Computed properties of Ba2Fe13O22 (Cmce)

Ba2Fe13O22 was built from Ba2Ti13O22 (Cmce) by replacing Ti by Fe.

Method
Structure relaxed by r2SCAN in our DFT code. Relaxed separately: PBEsol (our DFT code) and the machine-learned potential PET-OMat-S.

Computing times, on virtual CPUs of a shared AMD EPYC server
Method | k-points | One run
r2SCAN (our DFT code) | 5×5×3 | 3.5 min on 16 CPUs
r2SCAN (VASP) | 5×5×3 | not given
PBEsol (our DFT code) | 5×5×3 | 4.7 min on 12 CPUs
r2SCAN+rVV10 (our DFT code) | 5×5×3 | 1.9 min on 16 CPUs
HSE06 (our DFT code) | 3×3×1 | 4.6 min on 16 CPUs
N12-SX (VASP) | 3×3×1 | not given
PET-OMat-S | n/a | under 1 s on 1 CPU
PBEsol+DMFT (w2dynamics) | 4×4×2 | not given
One run is the wall time to compute the 74-atom cell from scratch, at fixed geometry with those k-points, plus any analysis of its bands, orbitals and charges, which differs between methods. DMFT's k-points and times are for primitive cells, which can have fewer atoms, and one run covers its bands and all the iterations of its loop.

r2SCAN tends to overstate a metal's moments. r2SCAN often misses the gap of magnetic compounds like this one. The density of states is a broadened average over interpolated bands, and can be 20% or more from the value at the Fermi level itself. The spins were started parallel, and another order may lie lower.

Structure
Orthorhombic, Cmce (No. 64), with a = 11.681 Å, b = 10.058 Å, c = 14.002 Å
O 16g (0.3773, 0.1030, 0.0759), 16g (0.1288, 0.2612, 0.2578), 8f (0, 0.3595, 0.4029), 16g (0.1317, 0.0875, 0.0803), 8e (1/4, 0.0396, 1/4), 16g (0.2445, 0.3612, 0.0911), 8f (0, 0.0094, 0.2593)
Fe 16g (0.1281, 0.4407, 0.3170), 8d (0.2618, 0, 0), 16g (0.2544, 0.1904, 0.1495), 4a (0, 0, 0), 8f (0, 0.1705, 0.3369)
Ba 8f (0, 0.3316, 0.0886)

Properties
Property | Method and value
Formation energy (eV/atom) | r2SCAN gives −1.736
Spin moment per atom (μB) | r2SCAN gives 1.68, PBEsol gives 0.70
Volume per atom (Å³) | r2SCAN gives 11.11, PET-OMat-S gives 11.62
Bulk modulus (GPa) | PET-OMat-S gives 140
Density of states within 0.4 eV of E_F (states/eV per atom) | r2SCAN gives 0.24, PBEsol gives 0.70

It has no band gap in r2SCAN, and the states at the Fermi level are mainly Fe d and O p. Local-orbital AM05 in the program SIESTA disagrees on the density of states within 0.4 eV of E_F, giving 0.94 states/eV per atom. Dynamical mean-field theory (PBEsol+DMFT in w2dynamics; U = 7.2 eV and J = 0.82 eV on Fe d; a static U of 8 eV on O p) describes the paramagnet at 600 K. Such results depend on U and J, and some true Mott insulators stay metals. The paramagnet is a bad metal, in which d electrons of Fe scatter too strongly to form quasiparticles, so it has no mass enhancement. It has unscreened d moments of up to 4.7 μB.

Stability
At 0 K, PET-OMat-S finds no imaginary vibration at the zone centre.